Relaxed structures: Mg2IrSi2

One point defect at a time was put into Mg2IrSi2: Si-on-Mg antisite; Si interstitial; Ir interstitial. The perfect cell has 40 atoms. Its lattice was held, and the atoms relaxed.

Mg2IrSi2 (P4/mbm), relaxed in PBEsol:
{"group": "P4/mbm", "cell": {"a": 6.201, "c": 4.158}, "sites": [["Ir", "2b", 0, 0, 0.5], ["Mg", "4g", 0.1776, 0.6776, 0], ["Si", "4h", 0.1335, 0.3665, 0.5]]}

A neutral Si-on-Mg antisite in Mg2IrSi2 (P4/mbm), 40-atom cell, relaxed in PBEsol:
40
Lattice="6.2011 6.2011 0 6.2011 -6.2011 0 0 6.2011 -8.316" pbc="T T T"
Si 6.984 2.319 -6.313
Ir 9.314 3.11 -6.264
Si 8.413 5.361 -6.291
Ir 6.182 0.04 -6.174
Si 3.861 0.841 -6.246
Si 5.356 3.973 -6.189
Si 11.611 3.955 -6.238
Si 2.259 5.372 -6.208
Si 3.904 7.041 -6.232
Si 7.028 8.469 -6.207
Ir 3.09 3.114 -6.062
Ir 6.158 6.229 -6.054
Mg 8.17 1.122 -4.211
Mg 5.104 1.985 -4.183
Mg 7.276 4.225 -4.183
Mg 10.36 5.11 -4.208
Mg 7.276 -1.976 -4.147
Mg 1.97 1.122 -4.119
Mg 4.159 5.109 -4.122
Mg 5.104 8.187 -4.147
Ir 6.158 0.028 -2.274
Ir 9.29 3.114 -2.269
Ir 6.182 6.241 -2.158
Si 5.355 -2.229 -2.141
Si 3.903 0.84 -2.097
Si 10.062 0.841 -2.084
Si 7.027 2.268 -2.123
Ir 3.112 3.11 -2.06
Si 5.409 3.955 -2.091
Si 8.46 5.372 -2.123
Si 6.983 -3.882 -2.017
Si 8.413 -0.84 -2.039
Mg 4.788 -3.863 -0.007
Si 8.287 -2.506 -0.004
Mg 4.621 -0.781 -0.006
Mg 10.863 -0.731 -0.007
Mg 7.539 0.533 -0.007
Mg 1.594 0.714 -0.008
Mg 4.869 2.283 -0.006
Mg 7.867 3.75 -0.007

A neutral Si interstitial in Mg2IrSi2 (P4/mbm), 40-atom cell, relaxed in PBEsol:
41
Lattice="6.2011 6.2011 0 6.2011 -6.2011 0 0 6.2011 -8.316" pbc="T T T"
Ir 3.097 3.15 -6.646
Ir 6.191 0.086 -6.42
Si 3.915 0.913 -6.326
Si 7.023 2.352 -6.298
Si 11.564 4.015 -6.321
Si 2.27 5.409 -6.309
Si 8.489 5.432 -6.304
Ir 6.232 6.277 -6.256
Si 3.937 7.079 -6.254
Si 7.055 8.582 -6.303
Ir 9.306 3.153 -6.234
Si 5.321 3.993 -6.204
Mg 6.837 -1.368 -4.208
Mg 8.454 1.187 -4.209
Mg 5.464 1.573 -4.208
Mg 11.251 2.322 -4.208
Mg 3.334 3.812 -4.208
Mg 7.416 4.065 -4.209
Mg 10.179 5.07 -4.209
Si 5.06 5.769 -4.21
Mg 8 7.181 -4.209
Si 10.137 0.878 -2.162
Ir 9.306 3.154 -2.183
Si 5.321 3.995 -2.214
Ir 6.231 6.278 -2.165
Si 5.363 -2.186 -2.096
Si 8.471 -0.791 -2.108
Si 3.915 0.914 -2.091
Si 0.855 2.382 -2.115
Si 7.022 2.353 -2.119
Si 8.488 5.433 -2.114
Ir 6.191 0.086 -1.996
Ir 3.097 3.151 -1.771
Mg 5.106 -4.13 -0.083
Mg 10.416 -1.022 -0.076
Mg 8.188 1.154 -0.07
Mg 7.282 4.272 -0.087
Mg 7.281 -1.929 -0.015
Mg 4.215 -1.022 -0.025
Mg 1.987 1.154 -0.031
Mg 5.106 2.071 -0.019

A neutral Ir interstitial in Mg2IrSi2 (P4/mbm), 40-atom cell, relaxed in PBEsol:
41
Lattice="6.2011 6.2011 0 6.2011 -6.2011 0 0 6.2011 -8.316" pbc="T T T"
Mg 4.242 5.113 -8.304
Ir 6.235 0.01 -6.736
Ir 3.175 3.151 -6.42
Ir 6.282 6.243 -6.385
Si 3.998 0.843 -6.31
Ir 9.384 3.132 -6.287
Si 5.5 3.926 -6.302
Si 11.659 4 -6.303
Si 8.532 5.384 -6.309
Si 4.031 7.084 -6.285
Si 7.102 8.519 -6.31
Si 7.147 2.18 -6.246
Si 2.309 5.486 -6.239
Mg 6.474 0.219 -4.209
Ir 8.958 0.99 -4.209
Mg 11.356 2.252 -4.209
Mg 4.498 2.492 -4.209
Mg 1.819 3.796 -4.209
Mg 7.53 3.812 -4.209
Mg 10.164 4.931 -4.209
Mg 4.806 5.476 -4.209
Mg 7.841 6.941 -4.209
Si 8.51 -0.716 -2.178
Si 7.147 2.18 -2.171
Si 5.458 -2.201 -2.114
Si 3.998 0.843 -2.107
Si 10.232 0.883 -2.132
Si 0.901 2.318 -2.108
Ir 9.384 3.132 -2.131
Si 5.5 3.926 -2.115
Si 8.532 5.384 -2.109
Ir 3.175 3.151 -1.997
Ir 6.282 6.243 -2.032
Ir 6.235 0.01 -1.681
Mg 5.165 -4.139 -0.061
Mg 10.443 -1.088 -0.113
Mg 2.101 1.14 -0.072
Mg 7.402 4.201 -0.052
Mg 7.402 -2 -0.049
Mg 8.302 1.14 -0.029
Mg 5.165 2.062 -0.04
